Relaxed structures: Cs2GeF6

In Cs2GeF6, every Ge atom was replaced by Si or Sn. Each began in the structure of Cs2GeF6, and the atoms and the lattice relaxed within its symmetry.

Cs2GeF6 (Fm-3m), relaxed in PBEsol (Quantum ESPRESSO):
{"group": "Fm-3m", "cell": {"a": 8.946}, "sites": [["Cs", "8c", 0.25, 0.25, 0.25], ["F", "24e", 0, 0, 0.2034], ["Ge", "4a", 0, 0, 0]]}

Cs2GeF6 (Fm-3m), relaxed in r2SCAN+D3(BJ) (GPAW):
{"group": "Fm-3m", "cell": {"a": 8.924}, "sites": [["Cs", "8c", 0.25, 0.25, 0.25], ["F", "24e", 0, 0, 0.203], ["Ge", "4a", 0, 0, 0]]}

Cs2SiF6 (Fm-3m), relaxed in PBEsol (Quantum ESPRESSO):
{"group": "Fm-3m", "cell": {"a": 8.841}, "sites": [["Cs", "8c", 0.25, 0.25, 0.25], ["F", "24e", 0, 0, 0.1934], ["Si", "4a", 0, 0, 0]]}

Cs2SiF6 (Fm-3m), relaxed in r2SCAN+D3(BJ) (GPAW):
{"group": "Fm-3m", "cell": {"a": 8.821}, "sites": [["Cs", "8c", 0.25, 0.25, 0.25], ["F", "24e", 0, 0, 0.1938], ["Si", "4a", 0, 0, 0]]}

Cs2SnF6 (Fm-3m), relaxed in r2SCAN+D3(BJ) (GPAW):
{"group": "Fm-3m", "cell": {"a": 9.066}, "sites": [["Cs", "8c", 0.25, 0.25, 0.25], ["F", "24e", 0, 0, 0.2172], ["Sn", "4a", 0, 0, 0]]}

Cs2SiF6 (Fm-3m), held on the lattice of Cs2GeF6, relaxed in PBEsol (Quantum ESPRESSO):
{"group": "Fm-3m", "cell": {"a": 8.946}, "sites": [["Cs", "8c", 0.25, 0.25, 0.25], ["F", "24e", 0, 0, 0.1913], ["Si", "4a", 0, 0, 0]]}

Cs2SiF6 (Fm-3m), held on the lattice of Cs2GeF6, relaxed in r2SCAN+D3(BJ) (GPAW):
{"group": "Fm-3m", "cell": {"a": 8.923}, "sites": [["Cs", "8c", 0.25, 0.25, 0.25], ["F", "24e", 0, 0, 0.1917], ["Si", "4a", 0, 0, 0]]}
